Computed properties of V6Pd2CuAu (Amm2)

This crystal was derived from V3PdCu (I4mm) by replacing 50% of the Cu by Au in an ordered pattern.

The geometry is from r2SCAN (our DFT code, 500 eV cutoff) under symmetry constraints. Values from the hybrid HSE06 (our DFT code) and PBEsol (our DFT code) follow a separate relaxation.

Computing times, on virtual CPUs of a shared AMD EPYC server
Method | k-points | One run
r2SCAN (our DFT code) | 8×8×8 | 2.7 min on 1 CPU
PBEsol (our DFT code) | 8×8×8 | 1.8 min on 1 CPU
r2SCAN+SOC (our DFT code) | 8×8×8 | 1.9 min on 4 CPUs
HSE06 (our DFT code) | 8×8×8 | 1.7 min on 12 CPUs
HISS (our DFT code) | 8×8×8 | 90 s on 12 CPUs
One run is the wall time to compute the 10-atom cell from scratch, at fixed geometry with those k-points, plus any analysis of its bands, orbitals and charges, which differs between methods.

HSE06 tends to make a metal's bands too wide and its moments too large, so a GGA is often nearer to measurement. The density of states is a broadened average over interpolated bands, and can be 20% or more from the value at the Fermi level itself.

data_V6Pd2CuAu
_symmetry_space_group_name_H-M 'Amm2'
_symmetry_Int_Tables_number 38
_cell_length_a 4.268
_cell_length_b 4.272
_cell_length_c 15.167
_cell_angle_alpha 90
_cell_angle_beta 90
_cell_angle_gamma 90
loop_
_atom_site_label
_atom_site_fract_x
_atom_site_fract_y
_atom_site_fract_z
V1 0 0 0.9959
V2 0.5 0 0.4957
V3 0 0 0.8106
V4 0.5 0 0.3114
V5 0.5 0 0.9069
V6 0 0 0.404
Au1 0 0 0.5963
Cu1 0.5 0 0.0986
Pd1 0.5 0 0.7129
Pd2 0 0 0.2123

Property | r2SCAN | HSE06 | PBEsol
Formation energy (eV/atom) | −0.134 | −0.165 | −0.133
Volume per atom (Å³) | 13.83 | 13.73 | 13.55
Bulk modulus (GPa) | n/a | n/a | 198
Density of states within 0.4 eV of E_F (states/eV per atom) | 0.84 | 0.57 | 0.88
Shear modulus (GPa) | n/a | n/a | 54
Debye temperature from elasticity (K) | n/a | n/a | 336

It has no band gap in r2SCAN, and the states at the Fermi level are mainly V d. It has none in HSE06 or HISS either. VdW-DF2 in the program VASP disagrees on the volume per atom, giving 15.20 Å³.

At 0 K, r2SCAN finds no imaginary vibration at the zone centre. Its r2SCAN energy of mixing from V3PdCu and V3PdAu in the I4mm structure is +12 meV/atom.